Relaxed structures: MgRuIrGe

In MgRuIrGe, one Mg atom in 8 was replaced by Li, Ca or Sn. All runs used one cell of 32 atoms, in which the atoms and the lattice relaxed.

Li substituting for Mg in MgRuIrGe (F-43m), 1 in 8, relaxed in r2SCAN (VASP):
{"group": "F-43m", "cell": {"a": 12.075}, "sites": [["Ge", "4c", 0.25, 0.25, 0.25], ["Ge", "4d", 0.25, 0.25, 0.75], ["Ge", "24f", 0, 0, 0.2478], ["Ir", "16e", 0.124, 0.124, 0.876], ["Ir", "16e", 0.1249, 0.1249, 0.3751], ["Li", "4a", 0, 0, 0], ["Mg", "4b", 0, 0, 0.5], ["Mg", "24g", 0.0001, 0.25, 0.25], ["Ru", "16e", 0.1235, 0.1235, 0.1235], ["Ru", "16e", 0.1249, 0.1249, 0.6249]]}

Li substituting for Mg in MgRuIrGe (F-43m), 1 in 8, relaxed in PBEsol (VASP):
{"group": "F-43m", "cell": {"a": 12.045}, "sites": [["Ge", "4c", 0.25, 0.25, 0.25], ["Ge", "4d", 0.25, 0.25, 0.75], ["Ge", "24f", 0, 0, 0.248], ["Ir", "16e", 0.1236, 0.1236, 0.8764], ["Ir", "16e", 0.125, 0.125, 0.375], ["Li", "4a", 0, 0, 0], ["Mg", "4b", 0, 0, 0.5], ["Mg", "24g", 0.0001, 0.25, 0.25], ["Ru", "16e", 0.1233, 0.1233, 0.1233], ["Ru", "16e", 0.125, 0.125, 0.625]]}

Ca substituting for Mg in MgRuIrGe (F-43m), 1 in 8, relaxed in r2SCAN (VASP):
{"group": "F-43m", "cell": {"a": 12.185}, "sites": [["Ca", "4a", 0, 0, 0], ["Ge", "4c", 0.25, 0.25, 0.25], ["Ge", "4d", 0.25, 0.25, 0.75], ["Ge", "24f", 0, 0, 0.2515], ["Ir", "16e", 0.1246, 0.1246, 0.3754], ["Ir", "16e", 0.1292, 0.1292, 0.8708], ["Mg", "4b", 0, 0, 0.5], ["Mg", "24g", 0, 0.25, 0.25], ["Ru", "16e", 0.1246, 0.1246, 0.6246], ["Ru", "16e", 0.1289, 0.1289, 0.1289]]}

Ca substituting for Mg in MgRuIrGe (F-43m), 1 in 8, relaxed in PBEsol (VASP):
{"group": "F-43m", "cell": {"a": 12.149}, "sites": [["Ca", "4a", 0, 0, 0], ["Ge", "4c", 0.25, 0.25, 0.25], ["Ge", "4d", 0.25, 0.25, 0.75], ["Ge", "24f", 0, 0, 0.2509], ["Ir", "16e", 0.1245, 0.1245, 0.3755], ["Ir", "16e", 0.1289, 0.1289, 0.8711], ["Mg", "4b", 0, 0, 0.5], ["Mg", "24g", 0, 0.25, 0.25], ["Ru", "16e", 0.1246, 0.1246, 0.6246], ["Ru", "16e", 0.1287, 0.1287, 0.1287]]}

Sn substituting for Mg in MgRuIrGe (F-43m), 1 in 8, relaxed in r2SCAN (VASP):
{"group": "F-43m", "cell": {"a": 12.168}, "sites": [["Ge", "4c", 0.25, 0.25, 0.25], ["Ge", "4d", 0.25, 0.25, 0.75], ["Ge", "24f", 0, 0, 0.2568], ["Ir", "16e", 0.1254, 0.1254, 0.8746], ["Ir", "16e", 0.1259, 0.1259, 0.3741], ["Mg", "4b", 0, 0, 0.5], ["Mg", "24g", 0.0001, 0.25, 0.25], ["Ru", "16e", 0.1239, 0.1239, 0.1239], ["Ru", "16e", 0.1251, 0.1251, 0.6251], ["Sn", "4a", 0, 0, 0]]}

Sn substituting for Mg in MgRuIrGe (F-43m), 1 in 8, relaxed in PBEsol (VASP):
{"group": "F-43m", "cell": {"a": 12.139}, "sites": [["Ge", "4c", 0.25, 0.25, 0.25], ["Ge", "4d", 0.25, 0.25, 0.75], ["Ge", "24f", 0, 0, 0.2565], ["Ir", "16e", 0.1255, 0.1255, 0.8745], ["Ir", "16e", 0.1261, 0.1261, 0.3739], ["Mg", "4b", 0, 0, 0.5], ["Mg", "24g", 0.0001, 0.25, 0.25], ["Ru", "16e", 0.1237, 0.1237, 0.1237], ["Ru", "16e", 0.1251, 0.1251, 0.6251], ["Sn", "4a", 0, 0, 0]]}
